Relaxed structures: RbMgIrCl6

Films of RbMgIrCl6 with (11-20) faces were cut to different thicknesses. Each has the bulk's composition, and bare surfaces. The in-plane lattice was held at the bulk's, and all atoms relaxed.

RbMgIrCl6 (P312), relaxed in HSE06:
{"group": "P312", "cell": {"a": 6.326, "c": 7.459}, "sites": [["Cl", "6l", 0.3733, 0.019, 0.6809], ["Ir", "1f", "2/3", "1/3", 0.5], ["Mg", "1d", "1/3", "2/3", 0.5], ["Rb", "1a", 0, 0, 0]]}

The (11-20) surface of RbMgIrCl6 (P312), 6.3 Å film, relaxed in HSE06:
18
Lattice="7.4517 0 0 0 10.9575 0 0 0 18.5688" pbc="T T F"
Cl 5.696 3.064 6.332
Cl 5.3 7.465 7.3
Cl 5.811 10.687 7.424
Mg 4.548 1.839 7.866
Ir 4.049 9.269 7.924
Cl 2.699 0.25 8.025
Rb 7.192 5.065 8.244
Cl 2.197 7.876 8.412
Cl 2.933 3.794 8.45
Cl 4.519 9.273 10.118
Cl 5.254 2.397 10.157
Rb 0.26 10.544 10.325
Cl 4.752 5.728 10.544
Ir 3.403 3.79 10.645
Mg 2.904 7.318 10.702
Cl 1.641 5.209 11.144
Cl 2.152 1.986 11.268
Cl 1.756 8.542 12.237

The (11-20) surface of RbMgIrCl6 (P312), 6.3 Å film, relaxed in PBEsol:
18
Lattice="7.3791 0 0 0 10.8368 0 0 0 18.5688" pbc="T T F"
Cl 5.807 2.978 6.349
Cl 5.094 7.327 7.238
Cl 5.775 10.499 7.48
Mg 4.582 1.817 7.881
Ir 3.967 9.151 7.969
Cl 2.693 0.288 8.099
Rb 7.134 5.055 8.239
Cl 3.034 3.822 8.391
Cl 2.07 7.828 8.418
Cl 5.309 2.41 10.15
Cl 4.345 9.241 10.178
Rb 0.245 10.474 10.329
Cl 4.687 5.706 10.47
Ir 3.412 3.733 10.6
Mg 2.797 7.236 10.688
Cl 1.605 5.081 11.089
Cl 2.285 1.908 11.33
Cl 1.572 8.396 12.22

The (11-20) surface of RbMgIrCl6 (P312), 6.3 Å film, relaxed in r2SCAN:
18
Lattice="7.4575 0 0 0 10.8975 0 0 0 18.5688" pbc="T T F"
Cl 5.748 3.05 6.327
Cl 5.267 7.38 7.347
Cl 5.811 10.609 7.412
Mg 4.565 1.838 7.848
Ir 4.031 9.211 7.941
Cl 2.691 0.278 7.997
Rb 7.207 5.011 8.324
Cl 2.992 3.831 8.418
Cl 2.152 7.831 8.437
Cl 5.305 2.382 10.131
Cl 4.466 9.28 10.151
Rb 0.25 10.46 10.245
Ir 3.427 3.762 10.628
Cl 4.767 5.726 10.571
Mg 2.892 7.287 10.721
Cl 2.191 1.931 11.221
Cl 1.647 5.16 11.156
Cl 1.71 8.499 12.242

The (11-20) surface of RbMgIrCl6 (P312), 9.4 Å film, relaxed in HSE06:
27
Lattice="7.4517 0 0 0 10.9575 0 0 0 21.6971" pbc="T T F"
Cl 5.212 3.238 6.277
Cl 4.913 7.498 6.723
Cl 5.232 10.778 6.84
Rb 7.271 5.343 7.448
Mg 4.169 1.876 7.795
Ir 3.835 9.213 7.802
Cl 2.513 0.097 8.456
Cl 2.608 3.615 8.773
Cl 2.324 7.686 8.793
Cl 5.075 8.992 9.651
Cl 5.212 2.081 9.99
Cl 5.169 5.384 10.105
Ir 3.726 3.69 10.849
Mg 3.726 7.219 10.849
Rb 0 10.896 10.849
Cl 2.283 5.384 11.592
Cl 2.239 2.081 11.707
Cl 2.377 8.992 12.046
Cl 4.843 3.615 12.924
Cl 5.128 7.686 12.904
Cl 4.938 0.097 13.241
Mg 3.283 1.876 13.902
Ir 3.617 9.213 13.895
Rb 0.181 5.343 14.249
Cl 2.22 10.778 14.857
Cl 2.539 7.498 14.974
Cl 2.24 3.238 15.42

The (11-20) surface of RbMgIrCl6 (P312), 9.4 Å film, relaxed in PBEsol:
27
Lattice="7.3791 0 0 0 10.8368 0 0 0 21.6971" pbc="T T F"
Cl 5.223 3.228 6.321
Cl 4.848 7.387 6.795
Cl 5.18 10.653 6.86
Rb 7.214 5.308 7.523
Mg 4.141 1.866 7.814
Ir 3.784 9.118 7.849
Cl 2.473 0.113 8.484
Cl 2.58 3.584 8.782
Cl 2.266 7.62 8.838
Cl 5.028 8.889 9.683
Cl 5.174 2.031 10.014
Cl 5.139 5.306 10.104
Ir 3.69 3.633 10.849
Mg 3.69 7.121 10.849
Rb 0 10.754 10.849
Cl 2.241 5.306 11.593
Cl 2.205 2.031 11.683
Cl 2.351 8.889 12.015
Cl 4.799 3.584 12.915
Cl 5.113 7.62 12.859
Cl 4.906 0.113 13.213
Ir 3.595 9.118 13.848
Mg 3.238 1.866 13.883
Rb 0.165 5.308 14.174
Cl 2.199 10.653 14.837
Cl 2.531 7.387 14.902
Cl 2.156 3.228 15.376

The (11-20) surface of RbMgIrCl6 (P312), 9.4 Å film, relaxed in r2SCAN:
27
Lattice="7.4575 0 0 0 10.8975 0 0 0 21.6971" pbc="T T F"
Cl 5.233 3.254 6.318
Cl 4.914 7.424 6.761
Cl 5.243 10.72 6.855
Rb 7.324 5.329 7.5
Mg 4.171 1.871 7.806
Ir 3.834 9.157 7.824
Cl 2.502 0.109 8.47
Cl 2.594 3.601 8.772
Cl 2.302 7.633 8.814
Cl 5.071 8.956 9.684
Cl 5.222 2.045 9.995
Cl 5.179 5.357 10.085
Ir 3.729 3.663 10.849
Mg 3.729 7.172 10.849
Rb 0 10.816 10.849
Cl 2.279 5.357 11.612
Cl 2.236 2.045 11.702
Cl 2.386 8.956 12.013
Cl 4.864 3.601 12.925
Cl 5.156 7.633 12.883
Cl 4.956 0.109 13.228
Mg 3.287 1.871 13.891
Ir 3.624 9.157 13.874
Rb 0.133 5.329 14.197
Cl 2.215 10.72 14.842
Cl 2.544 7.424 14.936
Cl 2.225 3.254 15.379

The (11-20) surface of RbMgIrCl6 (P312), 12.5 Å film, relaxed in HSE06:
36
Lattice="7.4517 0 0 0 10.9575 0 0 0 24.8254" pbc="T T F"
Cl 5.093 3.293 6.266
Cl 5.1 7.536 6.7
Cl 5.365 10.814 6.893
Rb 7.291 5.275 7.454
Mg 4.167 1.874 7.796
Ir 3.95 9.207 7.766
Cl 2.562 0.06 8.37
Cl 2.408 7.653 8.666
Cl 2.523 3.514 8.87
Cl 5.122 8.988 9.662
Cl 5.239 2.09 9.969
Cl 5.089 5.404 10.012
Rb 0.157 0.012 10.659
Mg 3.651 7.255 10.816
Ir 3.755 3.674 10.872
Cl 2.297 5.352 11.644
Cl 2.428 2.036 11.909
Cl 2.429 9.098 11.976
Cl 5.023 3.619 12.85
Cl 5.024 7.515 12.916
Cl 5.155 10.831 13.182
Mg 3.801 1.776 14.009
Ir 3.696 9.153 13.953
Rb 7.294 5.491 14.167
Cl 2.363 10.883 14.813
Cl 2.213 7.569 14.857
Cl 2.33 3.51 15.163
Cl 4.929 8.993 15.955
Cl 5.044 2.174 16.159
Cl 4.889 5.539 16.456
Mg 3.285 7.353 17.029
Ir 3.501 3.728 17.059
Rb 0.16 10.754 17.372
Cl 2.087 5.335 17.932
Cl 2.352 2.058 18.125
Cl 2.358 8.772 18.559

The (11-20) surface of RbMgIrCl6 (P312), 12.5 Å film, relaxed in PBEsol:
36
Lattice="7.3791 0 0 0 10.8368 0 0 0 24.8254" pbc="T T F"
Cl 5.067 3.307 6.336
Cl 5.063 7.44 6.791
Cl 5.322 10.706 6.952
Rb 7.233 5.231 7.548
Mg 4.116 1.872 7.838
Ir 3.907 9.114 7.827
Cl 2.509 0.066 8.399
Cl 2.357 7.571 8.701
Cl 2.454 3.47 8.915
Cl 5.065 8.892 9.72
Cl 5.174 2.036 10.016
Cl 5.026 5.328 10.01
Rb 0.157 0.005 10.649
Mg 3.596 7.162 10.829
Ir 3.7 3.622 10.897
Cl 2.245 5.281 11.678
Cl 2.379 1.997 11.935
Cl 2.395 9.011 11.977
Cl 4.984 3.593 12.848
Cl 5 7.416 12.89
Cl 5.134 10.7 13.147
Ir 3.679 9.04 13.928
Mg 3.783 1.744 13.997
Rb 7.222 5.423 14.176
Cl 2.206 7.455 14.81
Cl 2.353 10.747 14.816
Cl 2.314 3.474 15.106
Cl 4.925 8.888 15.91
Cl 5.022 2.153 16.125
Cl 4.87 5.484 16.427
Ir 3.472 3.696 16.999
Mg 3.263 7.291 16.988
Rb 0.146 10.649 17.277
Cl 2.058 5.288 17.874
Cl 2.316 2.022 18.035
Cl 2.312 8.725 18.489

The (11-20) surface of RbMgIrCl6 (P312), 12.5 Å film, relaxed in r2SCAN:
36
Lattice="7.4575 0 0 0 10.8975 0 0 0 24.8254" pbc="T T F"
Cl 5.099 3.318 6.319
Cl 5.113 7.467 6.753
Cl 5.389 10.76 6.934
Rb 7.34 5.254 7.523
Mg 4.163 1.873 7.818
Ir 3.956 9.152 7.799
Cl 2.551 0.07 8.383
Cl 2.384 7.599 8.687
Cl 2.489 3.492 8.886
Cl 5.11 8.956 9.717
Cl 5.237 2.058 9.986
Cl 5.078 5.38 9.996
Rb 0.155 0.004 10.633
Mg 3.637 7.21 10.827
Ir 3.745 3.65 10.884
Cl 2.276 5.326 11.674
Cl 2.419 2 11.923
Cl 2.417 9.059 11.971
Cl 5.041 3.61 12.855
Cl 5.039 7.449 12.902
Cl 5.182 10.774 13.151
Ir 3.712 9.099 13.941
Mg 3.82 1.762 13.999
Rb 7.303 5.453 14.192
Cl 2.22 7.507 14.84
Cl 2.379 10.829 14.829
Cl 2.348 3.507 15.109
Cl 4.968 8.94 15.94
Cl 5.073 2.15 16.139
Cl 4.906 5.519 16.443
Ir 3.502 3.704 17.026
Mg 3.295 7.322 17.007
Rb 0.117 10.703 17.302
Cl 2.069 5.312 17.892
Cl 2.344 2.018 18.072
Cl 2.359 8.767 18.506
